Relaxed structures: InLiO

In InLiO, every O atom was replaced by S or Se. Each began in the structure of InLiO, and the atoms and the lattice relaxed within its symmetry.

InLiSe (P4/mmm), unstable to distortion according to a learned potential, relaxed in PBE (VASP):
{"group": "P4/mmm", "cell": {"a": 3.748, "c": 5.538}, "sites": [["In", "1a", 0, 0, 0], ["Li", "1d", 0.5, 0.5, 0.5], ["Se", "1b", 0, 0, 0.5]]}
